Relaxed structures: Mo3InSe3

Films of Mo3InSe3 with (0001) faces were cut to different thicknesses. Each has the bulk's composition, and bare surfaces. Indices refer to the conventional cell of the ordered crystal (P63/m). The in-plane lattice was held at the bulk's, and all atoms relaxed.

Mo3InSe3 (P63/m), relaxed in PBEsol (Quantum ESPRESSO):
{"group": "P6_3/m", "cell": {"a": 8.747, "c": 4.475}, "sites": [["In", "2c", "1/3", "2/3", 0.25], ["Mo", "6h", 0.0352, 0.1893, 0.25], ["Se", "6h", 0.072, 0.3735, 0.75]]}

The (0001) surface of Mo3InSe3 (P63/m), 4.5 Å film, relaxed in PBEsol (Quantum ESPRESSO):
14
Lattice="8.7488 0 0 -4.3744 7.5767 0 0 0 15.239" pbc="T T F"
Se 0.002 2.887 6.412
Se -1.875 6.131 6.412
Se 1.873 6.135 6.412
Mo 1.303 0.751 6.584
Mo 7.447 0.753 6.584
Mo 4.373 6.072 6.584
In 4.374 2.526 6.87
In 0 5.051 8.369
Mo 0.001 1.504 8.655
Mo -3.072 6.823 8.655
Mo 3.071 6.826 8.655
Se 2.502 1.442 8.827
Se 6.25 1.446 8.827
Se 4.372 4.689 8.827

The (0001) surface of Mo3InSe3 (P63/m), 6.7 Å film, relaxed in PBEsol (Quantum ESPRESSO):
21
Lattice="8.7488 0 0 -4.3744 7.5767 0 0 0 17.4781" pbc="T T F"
Se -1.015 2.775 6.483
Se 2.479 5.31 6.483
Se -1.464 7.068 6.483
Mo 7.351 0.233 6.559
Mo 0.901 1.094 6.559
Mo 4.871 6.249 6.559
In 4.374 2.526 6.688
Se 5.807 0.555 8.739
Mo -0.54 1.493 8.739
Se 1.952 2.27 8.739
Se 5.365 4.751 8.739
In 0 5.051 8.739
Mo 3.352 6.363 8.739
Mo -2.812 7.298 8.739
In 4.374 2.526 10.79
Mo 7.351 0.233 10.919
Mo 0.901 1.094 10.919
Mo 4.871 6.249 10.919
Se -1.015 2.775 10.995
Se 2.479 5.31 10.995
Se -1.464 7.068 10.995

The (0001) surface of Mo3InSe3 (P63/m), 9.0 Å film, relaxed in PBEsol (Quantum ESPRESSO):
28
Lattice="8.7488 0 0 -4.3744 7.5767 0 0 0 19.7171" pbc="T T F"
Se -0.735 2.836 6.423
Se 2.286 5.522 6.423
Se -1.551 6.796 6.423
Mo 7.346 0.374 6.575
Mo 1.025 1.028 6.575
Mo 4.752 6.175 6.575
In 4.374 2.526 6.701
In 0 5.051 8.391
Se 5.867 0.807 8.746
Mo -0.395 1.518 8.696
Se 2.14 2.092 8.746
Se 5.116 4.678 8.746
Mo 3.257 6.476 8.696
Mo -2.863 7.16 8.696
Mo 7.237 0.417 11.021
Mo 1.117 1.101 11.021
Se -0.742 2.899 10.971
Se 2.235 5.485 10.971
Mo 4.769 6.059 11.021
Se -1.493 6.769 10.971
In 4.374 2.526 11.327
In 0 5.051 13.016
Mo -0.378 1.402 13.142
Mo 3.349 6.549 13.142
Mo -2.972 7.203 13.142
Se 5.925 0.781 13.295
Se 2.088 2.055 13.295
Se 5.11 4.741 13.295

The (0001) surface of Mo3InSe3 (P63/m), 11.2 Å film, relaxed in PBEsol (Quantum ESPRESSO):
35
Lattice="8.7488 0 0 -4.3744 7.5767 0 0 0 21.9561" pbc="T T F"
Se -0.935 2.795 6.465
Se 2.422 5.369 6.465
Se -1.486 6.989 6.465
Mo 7.353 0.271 6.557
Mo 0.933 1.073 6.557
Mo 4.838 6.232 6.557
In 4.374 2.526 6.676
In 0 5.051 8.469
Mo -0.487 1.482 8.724
Mo 3.334 6.414 8.724
Mo -2.847 7.258 8.724
Se 5.821 0.638 8.752
Se 2.016 2.216 8.752
Se 5.286 4.723 8.752
Mo 7.258 0.315 10.978
Mo 1.018 1.134 10.978
In 4.374 2.526 10.978
Se -0.928 2.865 10.978
Se 2.357 5.34 10.978
Mo 4.847 6.128 10.978
Se -1.429 6.948 10.978
Se 5.821 0.638 13.204
Mo -0.487 1.482 13.232
Se 2.016 2.216 13.204
Se 5.286 4.723 13.204
Mo 3.334 6.414 13.232
Mo -2.847 7.258 13.232
In 0 5.051 13.487
In 4.374 2.526 15.281
Mo 7.353 0.271 15.399
Mo 0.933 1.073 15.399
Mo 4.838 6.232 15.399
Se -0.935 2.795 15.491
Se 2.422 5.369 15.491
Se -1.486 6.989 15.491
